Relaxed structures: HfTiCu

Films of HfTiCu were cut with (001) or (100) faces. Each has the bulk's composition, and bare surfaces. Indices refer to the conventional cell of the ordered crystal (P4/nmm). The in-plane lattice was held at the bulk's, and all atoms relaxed.

HfTiCu (P4/nmm), relaxed in r2SCAN+D3(BJ)-ATM (our DFT code):
{"group": "P4/nmm", "origin": 2, "cell": {"a": 3.06, "c": 10.658}, "sites": [["Cu", "2c", 0.25, 0.25, 0.2767], ["Hf", "2c", 0.25, 0.25, 0.8985], ["Ti", "2c", 0.25, 0.25, 0.5821]]}

The (001) surface of HfTiCu (P4/nmm), 10.6 Å film, relaxed in r2SCAN (our DFT code):
6
Lattice="3.0721 0 0 0 3.0721 0 0 0 21.4317" pbc="T T F"
Hf 1.536 0 6.541
Cu 0 1.536 8.336
Ti 1.536 0 9.849
Ti 0 1.536 11.582
Cu 1.536 0 13.096
Hf 0 1.536 14.89

The (001) surface of HfTiCu (P4/nmm), 10.6 Å film, relaxed in PBEsol (Quantum ESPRESSO):
6
Lattice="3.0512 0 0 0 3.0512 0 0 0 21.4317" pbc="T T F"
Hf 1.526 0 6.577
Cu 0 1.526 8.351
Ti 1.526 0 9.861
Ti 0 1.526 11.571
Cu 1.526 0 13.08
Hf 0 1.526 14.854

The (001) surface of HfTiCu (P4/nmm), 10.6 Å film, relaxed in r2SCAN+D3(BJ)-ATM (our DFT code):
6
Lattice="3.0602 0 0 0 3.0602 0 0 0 21.4317" pbc="T T F"
Hf 1.53 0 6.55
Cu 0 1.53 8.349
Ti 1.53 0 9.853
Ti 0 1.53 11.578
Cu 1.53 0 13.083
Hf 0 1.53 14.882

The (100) surface of HfTiCu (P4/nmm), 7.6 Å film, relaxed in r2SCAN (our DFT code):
15
Lattice="3.0721 0 0 0 10.6996 0 0 0 19.1041" pbc="T T F"
Hf 0 9.607 6.52
Ti 0 6.083 6.575
Cu 0 3.059 6.693
Cu 1.536 7.74 7.778
Hf 1.536 1.058 7.951
Ti 1.536 4.533 8.153
Cu 0 2.779 9.552
Ti 0 6.443 9.552
Hf 0 9.619 9.552
Ti 1.536 4.533 10.951
Hf 1.536 1.058 11.153
Cu 1.536 7.74 11.326
Cu 0 3.059 12.412
Ti 0 6.083 12.53
Hf 0 9.607 12.584

The (100) surface of HfTiCu (P4/nmm), 7.6 Å film, relaxed in PBEsol (Quantum ESPRESSO):
15
Lattice="3.0512 0 0 0 10.569 0 0 0 19.1041" pbc="T T F"
Hf 0 9.497 6.539
Ti 0 6.001 6.585
Cu 0 3.007 6.702
Cu 1.526 7.649 7.825
Hf 1.526 1.051 7.964
Ti 1.526 4.481 8.152
Cu 0 2.765 9.552
Ti 0 6.356 9.552
Hf 0 9.494 9.552
Ti 1.526 4.481 10.952
Hf 1.526 1.051 11.14
Cu 1.526 7.649 11.279
Cu 0 3.007 12.402
Ti 0 6.001 12.519
Hf 0 9.497 12.565

The (100) surface of HfTiCu (P4/nmm), 7.6 Å film, relaxed in r2SCAN+D3(BJ)-ATM (our DFT code):
15
Lattice="3.0602 0 0 0 10.6586 0 0 0 19.1041" pbc="T T F"
Hf 0 9.57 6.522
Ti 0 6.059 6.577
Cu 0 3.048 6.688
Cu 1.53 7.71 7.796
Hf 1.53 1.057 7.952
Ti 1.53 4.513 8.153
Cu 0 2.776 9.552
Ti 0 6.411 9.552
Hf 0 9.583 9.552
Ti 1.53 4.513 10.951
Hf 1.53 1.057 11.152
Cu 1.53 7.71 11.308
Cu 0 3.048 12.416
Ti 0 6.059 12.528
Hf 0 9.57 12.582
